Relaxed structures: TbAl2

In TbAl2, one Tb atom in 8 was replaced by Y, Gd or Hf. All runs used one cell of 24 atoms, in which the atoms and the lattice relaxed.

TbAl2 (Fd-3m), spin-polarized, relaxed in PBEsol:
{"group": "Fd-3m", "origin": 2, "cell": {"a": 7.775}, "sites": [["Al", "16c", 0, 0, 0], ["Tb", "8b", 0.125, 0.125, 0.625]]}

TbAl2 (Fd-3m), spin-polarized, relaxed in r2SCAN:
{"group": "Fd-3m", "origin": 2, "cell": {"a": 7.815}, "sites": [["Al", "16c", 0, 0, 0], ["Tb", "8b", 0.125, 0.125, 0.625]]}

TbAl2 (Fd-3m), spin-polarized, relaxed in HSE06:
{"group": "Fd-3m", "origin": 2, "cell": {"a": 7.76}, "sites": [["Al", "16c", 0, 0, 0], ["Tb", "8b", 0.125, 0.125, 0.625]]}

Y substituting for Tb in TbAl2 (Fd-3m), 1 in 8, spin-polarized, relaxed in PBEsol:
{"group": "P-43m", "cell": {"a": 7.78}, "sites": [["Al", "4e", 0.1251, 0.1251, 0.8749], ["Al", "12i", 0.1248, 0.375, 0.625], ["Tb", "3d", 0, 0, 0.5], ["Tb", "4e", 0.2485, 0.2485, 0.2485], ["Y", "1b", 0.5, 0.5, 0.5]]}

Y substituting for Tb in TbAl2 (Fd-3m), 1 in 8, spin-polarized, relaxed in HSE06:
{"group": "P-43m", "cell": {"a": 7.862}, "sites": [["Al", "4e", 0.1251, 0.1251, 0.8749], ["Al", "12i", 0.1256, 0.3756, 0.6244], ["Tb", "3d", 0, 0, 0.5], ["Tb", "4e", 0.2494, 0.2494, 0.2494], ["Y", "1b", 0.5, 0.5, 0.5]]}
